Orthorhombic Fe5CoPd6 from first principles

Fe5CoPd6 was built from Fe5CoPt6 (Immm) by replacing Pt by Pd.

The geometry is from r2SCAN (our DFT code, 500 eV cutoff) under symmetry constraints. Single-point runs followed with GAM (VASP). Values from PBEsol (our DFT code) and the machine-learned potential PET-OMat-S follow a separate relaxation.

Computing times, on virtual CPUs of a shared AMD EPYC server
Method | k-points | One run
r2SCAN (our DFT code) | 9×9×9 | 4.1 min on 8 CPUs
r2SCAN (VASP) | 9×9×9 | not given
PBEsol (our DFT code) | 9×9×9 | 3.2 min on 2 CPUs
GAM (VASP) | 9×9×9 | not given
PET-OMat-S | n/a | under 1 s on 1 CPU
One run is the wall time to compute the 12-atom cell from scratch, at fixed geometry with those k-points, plus any analysis of its bands, orbitals and charges, which differs between methods.

r2SCAN tends to overstate a metal's moments. GAM is a nonseparable gradient functional of the Minnesota family, made for molecules, including those with transition metals. The density of states is a broadened average over interpolated bands, and can be 20% or more from the value at the Fermi level itself. Bulk Fe5CoPd6 was computed with parallel spins. At its relaxed geometry under PBEsol, the lower of two antiparallel starts ends about 55 meV per magnetic atom higher, and no other order was tried.

The crystal is orthorhombic (Immm). Its primitive cell in POSCAR format:
Fe5CoPd6
1.0
3.7995 0 0
-1.8998 3.7372 5.7522
1.8998 -3.7372 5.7522
Fe Co Pd
5 1 6
Direct
0 0 0
0 0.3361 0.3361
0 0.6639 0.6639
0.5 0.1641 0.1641
0.5 0.8359 0.8359
0.5 0.5 0.5
0.2473 0.7473 0.2527
0.7527 0.2527 0.7473
0.2511 0.4178 0.9156
0.7489 0.5822 0.0844
0.7489 0.9156 0.4178
0.2511 0.0844 0.5822

Property | r2SCAN | PBEsol | PET-OMat-S | GAM
Formation energy (eV/atom) | −0.112 | −0.018 | −0.047 | n/a
Spin moment per atom (μB) | 1.66 | 1.54 | n/a | 1.64
Volume per atom (Å³) | 13.61 | 13.12 | 13.71 | n/a
Bulk modulus (GPa) | n/a | n/a | 145 | n/a
Density of states within 0.4 eV of E_F (states/eV per atom) | 0.61 | 0.78 | n/a | 0.85

It has no band gap in r2SCAN.

At 0 K, PET-OMat-S finds no imaginary vibration in a supercell of 24 atoms.